Li3NbS2Te2 (Cmm2)

Li3NbS2Te2 was derived from Cu3NbS2Te2 (Cmm2; itself made from Cu3AsS4 by substitution) by replacing Cu by Li.

Method
GPAW relaxed the cell in PBEsol, with GPAW's PBE PAW data sets, plane waves to 550 eV, Gaussian smearing of 0.1 eV. A copy was also relaxed with the machine-learned potential PET-OMat-S and PBE (VASP).

Computing times, on virtual CPUs of a shared server
Method | k-points | One run
PBEsol (GPAW) | 7×7×7 | 2.5 min on 2 CPUs
PBE (VASP) | 7×7×7 | not given
PET-OMat-S | n/a | under 1 s on 1 CPU
One run is the wall time to compute the 8-atom cell from scratch, at fixed geometry with those k-points, plus any analysis of its bands, orbitals and charges, which differs between methods.

Spin-orbit coupling is left out of the properties listed below, though the crystal holds Te. The formation energy's elemental references include the S8 molecule.

Properties
Property | Method and value
Band gap (eV) | PBEsol gives 1.15, PBE gives 1.13
Formation energy (eV/atom) | PBEsol gives −0.823, PET-OMat-S gives −0.878, PBE gives −0.861
Volume per atom (Å³) | PBEsol gives 25.78, PET-OMat-S gives 26.72, PBE gives 26.80
Bulk modulus (GPa) | PET-OMat-S gives 23
Harmonic-mean hole mass (m_e) | PBEsol gives 0.72

In PBEsol the gap is nearly direct; the valence edge is mainly Te p; the conduction edge is mainly Nb d.

Stability
At 0 K, PET-OMat-S finds no imaginary vibration in a supercell of 64 atoms.

Structure
The crystal is orthorhombic (Cmm2). Its primitive cell in fractional coordinates:
a, b, c = 5.914, 5.914, 5.901 Å; α, β, γ = 90°, 90°, 91.91°
S 0.7693 0.7693 0.7558
S 0.2307 0.2307 0.7558
Li 0 0.5 0.5556
Li 0.5 0 0.5556
Li 0.5 0.5 0.9402
Nb 0 0 0.9723
Te 0.2448 0.7552 0.2323
Te 0.7552 0.2448 0.2323

Li has 2 S at 2.44 to 2.47 and 2 Te at 2.77 to 2.80 Å; Nb has 2 S at 2.29 and 2 Te at 2.59 Å.